Relaxed structures: YPtGa3

In YPtGa3, one Ga atom in 15 (5-fold site) was replaced by Al or Zn. All runs used one cell of 25 atoms, in which the atoms and the lattice relaxed.

Al substituting for Ga (5-fold site) in YPtGa3 (I-4m2), 1 in 15, relaxed in PBEsol:
25
Lattice="-2.0397 -6.0778 -5.3935 -6.118 2.0256 5.3935 -6.118 2.0256 -5.3935" pbc="T T T"
Y -8.163 -4.047 -10.77
Pt -6.109 -4.082 -8.098
Ga -8.253 -2.038 -8.084
Y -6.118 -2.026 -5.463
Y -10.187 -2.028 -5.391
Ga -8.155 -4.038 -4.223
Ga -4.122 -4.043 -4.22
Ga -8.114 -0.01 -4.22
Ga -4.081 -0.014 -4.223
Al -12.236 -0.001 -4.056
Ga -6.136 -3.992 -2.693
Pt -8.105 -2.028 -2.685
Pt -4.131 -2.025 -2.685
Ga -6.1 -0.061 -2.693
Ga -10.101 0.012 -2.691
Pt -8.157 2.026 -2.712
Ga -10.179 -2.03 -1.221
Ga -2.058 -2.022 -1.221
Ga -6.116 1.998 -1.221
Ga -10.198 2.053 -1.221
Ga -6.118 -2.026 -1.092
Y -8.167 0.002 0.003
Y -4.074 -0.005 0.017
Pt -6.128 0.03 2.689
Ga -8.157 2.026 2.666

Zn substituting for Ga (5-fold site) in YPtGa3 (I-4m2), 1 in 15, relaxed in PBEsol:
25
Lattice="-2.03 -6.0689 -5.4034 -6.0927 2.0239 5.4034 -6.0927 2.0239 -5.4034" pbc="T T T"
Pt -6.083 -4.041 -8.076
Ga -8.044 -2.019 -8.138
Ga -8.128 -4.032 -6.606
Y -10.158 -2.024 -5.41
Y -6.092 -2.022 -5.387
Y -6.092 2.018 -5.404
Ga -4.034 -4.042 -4.19
Zn -12.185 0.002 -4.245
Ga -8.15 -0.002 -4.19
Ga -4.058 0.023 -4.206
Ga -6.087 -4.044 -2.709
Pt -8.111 -2.038 -2.703
Pt -4.073 -2.006 -2.703
Ga -10.233 -0.002 -2.734
Ga -6.097 -0.001 -2.709
Pt -8.123 2.024 -2.698
Ga -10.135 -2.008 -1.192
Ga -6.092 -2.022 -1.185
Ga -2.049 -2.036 -1.192
Ga -10.149 2.011 -1.202
Y -8.119 0.003 -0.006
Y -4.062 0.006 -0.001
Ga -6.097 2.002 1.198
Pt -6.101 -0.003 2.731
Ga -8.123 2.024 2.711

Zn substituting for Ga (5-fold site) in YPtGa3 (I-4m2), 1 in 15, relaxed in r2SCAN:
25
Lattice="-2.0531 -6.1412 -5.3868 -6.1604 2.0474 5.3868 -6.1604 2.0474 -5.3868" pbc="T T T"
Pt -6.151 -4.089 -8.051
Ga -8.131 -2.042 -8.107
Ga -8.218 -4.083 -6.599
Y -10.271 -2.048 -5.395
Y -6.16 -2.047 -5.371
Y -6.159 2.043 -5.386
Ga -4.077 -4.09 -4.163
Zn -12.321 0.001 -4.222
Ga -8.244 -0.004 -4.163
Ga -4.103 0.024 -4.181
Ga -6.155 -4.092 -2.702
Pt -8.201 -2.065 -2.696
Pt -4.119 -2.028 -2.696
Ga -10.35 -0.004 -2.72
Ga -6.165 -0.002 -2.702
Pt -8.214 2.048 -2.69
Ga -2.072 -2.058 -1.199
Ga -10.248 -2.036 -1.199
Ga -6.16 -2.047 -1.196
Ga -10.262 2.037 -1.212
Y -8.21 0.002 -0.008
Y -4.108 0.005 0.001
Ga -6.165 2.024 1.206
Pt -6.17 -0.005 2.723
Ga -8.214 2.048 2.701
